Relaxed structures: ScTeCl

The amount of Si in a sheet of strained ScTeCl was varied, by putting it in place of one Sc atom in cells of 36, 21 and 12 atoms. In each cell the atoms relaxed at a fixed lattice.

A sheet of ScTeCl, under +1% of biaxial strain in its plane, relaxed in PBEsol (VASP):
3
Lattice="3.8993 0 0 -1.9497 3.3769 0 0 0 16.0939" pbc="T T F"
Te 1.95 1.126 6.473
Sc 0 2.251 8.145
Cl 0 0 9.594

A sheet of ScTeCl, under +1% of biaxial strain in its plane, relaxed in MS2 (GPAW):
3
Lattice="3.8993 0 0 -1.9497 3.3769 0 0 0 16.0939" pbc="T T F"
Te 1.95 1.126 6.456
Sc 0 2.251 8.138
Cl 0 0 9.62

Si substituting for Sc in a sheet of ScTeCl, under +1% of biaxial strain in its plane, 8.33% Si, spin-polarized, relaxed in PBEsol (VASP):
36
Lattice="-11.698 6.7538 0 0 -13.5077 0 0 0 16.0939" pbc="T T F"
Te -3.948 -8.977 6.467
Te 0 -8.924 6.528
Te -9.678 -5.669 6.528
Te -1.958 -5.69 6.45
Te -5.899 -5.59 6.45
Te 0 -2.308 6.467
Te -7.75 -2.223 6.467
Te -3.841 -2.227 6.45
Te -9.74 1.063 6.45
Te -2.02 1.085 6.528
Te -5.799 1.164 6.45
Te -7.857 4.526 6.45
Si 0 -11.256 7.494
Sc -5.93 -7.832 8.129
Sc 0 -4.597 8.129
Sc -3.899 -4.503 8.088
Sc -5.768 -1.079 8.129
Sc -7.799 2.251 8.088
Sc -3.947 -11.149 8.234
Sc -2.067 -7.892 8.234
Sc -7.751 -4.395 8.234
Sc -1.88 -1.221 8.234
Sc -9.631 -1.138 8.234
Sc -9.818 5.533 8.234
Cl 0 -6.763 9.598
Cl -7.806 -6.749 9.598
Cl -3.986 -6.688 9.585
Cl -1.963 -3.484 9.585
Cl -5.749 -3.335 9.585
Cl -3.892 0.004 9.598
Cl -7.712 0.066 9.585
Cl -9.735 3.27 9.585
Cl -5.949 3.419 9.585
Cl -2.294 -9.932 9.701
Cl -9.404 -3.178 9.701
Cl 0 -0.398 9.701

Si substituting for Sc in a sheet of ScTeCl, under +1% of biaxial strain in its plane, 14.3% Si, spin-polarized, relaxed in PBEsol (VASP):
21
Lattice="-9.7483 3.3769 0 1.9497 -10.1308 0 0 0 16.0939" pbc="T T F"
Te -0.091 -9.028 6.47
Te -5.784 -5.696 6.47
Te -2.005 -5.603 6.465
Te 0.006 -2.312 6.465
Te -7.773 -2.161 6.47
Te -3.85 -2.216 6.465
Te -5.849 1.126 6.512
Si -7.799 -4.503 7.419
Sc -2.013 -7.779 8.231
Sc -0.078 -4.562 8.208
Sc -3.912 -4.406 8.208
Sc -1.86 -1.163 8.208
Sc -5.73 -1.121 8.231
Sc -7.854 2.146 8.231
Cl -3.976 -6.727 9.608
Cl -1.95 -3.377 9.625
Cl -7.783 -0.08 9.608
Cl -3.838 0.053 9.608
Cl -0.297 -6.6 9.663
Cl -5.567 -3.196 9.663
Cl 0.015 -0.334 9.663

Si substituting for Sc in a sheet of ScTeCl, under +1% of biaxial strain in its plane, 14.3% Si, spin-polarized, relaxed in MS2 (GPAW):
21
Lattice="-9.7483 3.3769 0 1.9497 -10.1308 0 0 0 16.0939" pbc="T T F"
Te -0.088 -9.028 6.433
Te -5.786 -5.693 6.433
Te -7.774 -2.164 6.433
Te -2.006 -5.602 6.458
Te 0.006 -2.313 6.458
Te -3.849 -2.215 6.458
Te -5.849 1.126 6.508
Si -7.799 -4.503 7.344
Sc -2 -7.784 8.227
Sc -0.069 -4.564 8.209
Sc -3.918 -4.412 8.209
Sc -1.862 -1.155 8.209
Sc -5.741 -1.13 8.227
Sc -7.856 2.16 8.227
Cl -3.981 -6.729 9.632
Cl -1.95 -3.377 9.645
Cl -7.78 -0.083 9.632
Cl -3.837 0.058 9.632
Cl -0.314 -6.59 9.705
Cl -5.55 -3.187 9.705
Cl 0.015 -0.354 9.705

Si substituting for Sc in a sheet of ScTeCl, under +1% of biaxial strain in its plane, 25% Si, spin-polarized, relaxed in PBEsol (VASP):
12
Lattice="7.7987 0 0 -3.8993 6.7538 0 0 0 16.0939" pbc="T T F"
Te 2.051 1.067 6.485
Te 5.748 1.067 6.485
Te 3.899 4.503 6.509
Te 0 4.619 6.485
Si 0 2.251 7.389
Sc 3.899 2.352 8.318
Sc -2.037 5.578 8.318
Sc 2.037 5.578 8.318
Cl 3.899 0 9.624
Cl 2.062 3.442 9.64
Cl 5.737 3.442 9.64
Cl 3.899 6.624 9.64
